Relaxed structures: MgIn2HfO6

A uniaxial stress strained MgIn2HfO6 along [1-100]. Positive strain is tensile. Indices refer to the conventional cell of the ordered crystal (R-3). The atoms and the rest of the lattice relaxed, so that the only stress is the imposed one.

MgIn2HfO6 (R-3), relaxed in HSE06 (VASP):
{"group": "R-3", "cell": {"a": 5.412, "c": 14.632}, "sites": [["Hf", "3b", 0, 0, 0.5], ["In", "6c", 0, 0, 0.292], ["Mg", "3a", 0, 0, 0], ["O", "18f", 0.0226, 0.3833, 0.2568]]}

MgIn2HfO6 (R-3), -0.5% uniaxial strain along [1-100], relaxed in HSE06 (VASP):
{"group": "P-1", "cell": {"a": 5.394, "b": 5.394, "c": 5.791, "alpha": 62.31, "beta": 62.26, "gamma": 60.34}, "sites": [["Hf", "1h", 0.5, 0.5, 0.5], ["In", "2i", 0.2924, 0.2913, 0.1237], ["Mg", "1a", 0, 0, 0], ["O", "2i", 0.1273, 0.7208, 0.7698], ["O", "2i", 0.2791, 0.6174, 0.2299], ["O", "2i", 0.382, 0.126, 0.771]]}

MgIn2HfO6 (R-3), -0.5% uniaxial strain along [1-100], relaxed in PBEsol (VASP):
{"group": "P-1", "cell": {"a": 5.401, "b": 5.401, "c": 5.778, "alpha": 62.21, "beta": 62.17, "gamma": 60.34}, "sites": [["Hf", "1h", 0.5, 0.5, 0.5], ["In", "2i", 0.2918, 0.2906, 0.1256], ["Mg", "1a", 0, 0, 0], ["O", "2i", 0.1281, 0.7231, 0.7687], ["O", "2i", 0.2766, 0.6195, 0.231], ["O", "2i", 0.3802, 0.1267, 0.7698]]}

MgIn2HfO6 (R-3), -0.5% uniaxial strain along [1-100], relaxed in r2SCAN (VASP):
{"group": "P-1", "cell": {"a": 5.402, "b": 5.402, "c": 5.781, "alpha": 62.21, "beta": 62.17, "gamma": 60.34}, "sites": [["Hf", "1h", 0.5, 0.5, 0.5], ["In", "2i", 0.2911, 0.2899, 0.1277], ["Mg", "1a", 0, 0, 0], ["O", "2i", 0.1282, 0.7229, 0.7693], ["O", "2i", 0.2769, 0.6199, 0.2304], ["O", "2i", 0.3796, 0.1269, 0.7704]]}

MgIn2HfO6 (R-3), -1% uniaxial strain along [1-100], relaxed in HSE06 (VASP):
{"group": "P-1", "cell": {"a": 5.376, "b": 5.377, "c": 5.791, "alpha": 62.48, "beta": 62.38, "gamma": 60.69}, "sites": [["Hf", "1h", 0.5, 0.5, 0.5], ["In", "2i", 0.2928, 0.2905, 0.1233], ["Mg", "1a", 0, 0, 0], ["O", "2i", 0.1282, 0.721, 0.7693], ["O", "2i", 0.2787, 0.6174, 0.2302], ["O", "2i", 0.3815, 0.1256, 0.7716]]}

MgIn2HfO6 (R-3), -1% uniaxial strain along [1-100], relaxed in PBEsol (VASP):
{"group": "P-1", "cell": {"a": 5.383, "b": 5.384, "c": 5.777, "alpha": 62.38, "beta": 62.3, "gamma": 60.68}, "sites": [["Hf", "1h", 0.5, 0.5, 0.5], ["In", "2i", 0.2922, 0.29, 0.1253], ["Mg", "1a", 0, 0, 0], ["O", "2i", 0.1289, 0.7231, 0.7682], ["O", "2i", 0.2762, 0.6196, 0.2312], ["O", "2i", 0.3798, 0.1262, 0.7703]]}

MgIn2HfO6 (R-3), -1% uniaxial strain along [1-100], relaxed in r2SCAN (VASP):
{"group": "P-1", "cell": {"a": 5.385, "b": 5.385, "c": 5.78, "alpha": 62.38, "beta": 62.3, "gamma": 60.68}, "sites": [["Hf", "1h", 0.5, 0.5, 0.5], ["In", "2i", 0.2915, 0.2892, 0.1274], ["Mg", "1a", 0, 0, 0], ["O", "2i", 0.1291, 0.7231, 0.7687], ["O", "2i", 0.2765, 0.6199, 0.2306], ["O", "2i", 0.3791, 0.1264, 0.771]]}

MgIn2HfO6 (R-3), -1.5% uniaxial strain along [1-100], relaxed in HSE06 (VASP):
{"group": "P-1", "cell": {"a": 5.358, "b": 5.359, "c": 5.789, "alpha": 62.66, "beta": 62.5, "gamma": 61.04}, "sites": [["Hf", "1h", 0.5, 0.5, 0.5], ["In", "2i", 0.2933, 0.2898, 0.1231], ["Mg", "1a", 0, 0, 0], ["O", "2i", 0.129, 0.7211, 0.7687], ["O", "2i", 0.2784, 0.6174, 0.2303], ["O", "2i", 0.3811, 0.1251, 0.772]]}

MgIn2HfO6 (R-3), -1.5% uniaxial strain along [1-100], relaxed in PBEsol (VASP):
{"group": "P-1", "cell": {"a": 5.365, "b": 5.366, "c": 5.776, "alpha": 62.56, "beta": 62.43, "gamma": 61.03}, "sites": [["Hf", "1h", 0.5, 0.5, 0.5], ["In", "2i", 0.2926, 0.2892, 0.125], ["Mg", "1a", 0, 0, 0], ["O", "2i", 0.1298, 0.7232, 0.7677], ["O", "2i", 0.2758, 0.6196, 0.2314], ["O", "2i", 0.3794, 0.1257, 0.7707]]}

MgIn2HfO6 (R-3), -1.5% uniaxial strain along [1-100], relaxed in r2SCAN (VASP):
{"group": "P-1", "cell": {"a": 5.367, "b": 5.367, "c": 5.78, "alpha": 62.42, "beta": 62.54, "gamma": 61.03}, "sites": [["Hf", "1h", 0.5, 0.5, 0.5], ["In", "2i", 0.2885, 0.2919, 0.127], ["Mg", "1a", 0, 0, 0], ["O", "2i", 0.1259, 0.3787, 0.7716], ["O", "2i", 0.2768, 0.87, 0.2317], ["O", "2i", 0.3801, 0.7239, 0.7691]]}

MgIn2HfO6 (R-3), -1.5% uniaxial strain along [1-100], other dimensions held, relaxed in HSE06 (VASP):
{"group": "P-1", "cell": {"a": 5.351, "b": 5.351, "c": 5.767, "alpha": 62.59, "beta": 62.59, "gamma": 60.75}, "sites": [["Hf", "1h", 0.5, 0.5, 0.5], ["In", "2i", 0.29, 0.2926, 0.1243], ["Mg", "1a", 0, 0, 0], ["O", "2i", 0.1258, 0.3802, 0.7711], ["O", "2i", 0.2779, 0.8715, 0.2312], ["O", "2i", 0.381, 0.7227, 0.77]]}

MgIn2HfO6 (R-3), -1.5% uniaxial strain along [1-100], other dimensions held, relaxed in PBEsol (VASP):
{"group": "P-1", "cell": {"a": 5.358, "b": 5.358, "c": 5.754, "alpha": 62.48, "beta": 62.48, "gamma": 60.75}, "sites": [["Hf", "1h", 0.5, 0.5, 0.5], ["In", "2i", 0.2894, 0.2919, 0.1263], ["Mg", "1a", 0, 0, 0], ["O", "2i", 0.1263, 0.3785, 0.7699], ["O", "2i", 0.2757, 0.8708, 0.2323], ["O", "2i", 0.379, 0.7252, 0.7689]]}

MgIn2HfO6 (R-3), -1.5% uniaxial strain along [1-100], other dimensions held, relaxed in r2SCAN (VASP):
{"group": "P-1", "cell": {"a": 5.359, "b": 5.359, "c": 5.756, "alpha": 62.49, "beta": 62.49, "gamma": 60.75}, "sites": [["Hf", "1h", 0.5, 0.5, 0.5], ["In", "2i", 0.2886, 0.2913, 0.1283], ["Mg", "1a", 0, 0, 0], ["O", "2i", 0.1266, 0.3778, 0.7705], ["O", "2i", 0.2758, 0.8707, 0.2318], ["O", "2i", 0.3786, 0.7249, 0.7694]]}
